Relaxed structures: As

In pure As, every As atom was replaced by Si, Sn or Bi. Each began in the structure of As, and the atoms and the lattice relaxed within its symmetry.

As (R-3m), unstable to distortion according to a learned potential, relaxed in PBEsol (VASP):
{"group": "R-3m", "cell": {"a": 3.8, "c": 4.687}, "sites": [["As", "3b", 0, 0, 0.5]]}

Sn (R-3m), unstable to distortion according to a learned potential, relaxed in PBEsol (VASP):
{"group": "R-3m", "cell": {"a": 4.155, "c": 5.588}, "sites": [["Sn", "3b", 0, 0, 0.5]]}
